Relaxed structures: GaSe

Sheets with different numbers of (0001) layers were taken from layered GaSe, stacked as in the bulk. Each sheet stands free in vacuum, and its atoms and in-plane lattice relaxed.

A sheet of GaSe (P-6m2), 1 layer, relaxed in PBE+D3(BJ) (GPAW):
4
Lattice="3.776 0 0 -1.888 3.2702 0 0 0 17.8169" pbc="T T F"
Se 0 2.18 6.491
Ga 0 0 7.681
Ga 0 0 10.135
Se 0 2.18 11.326
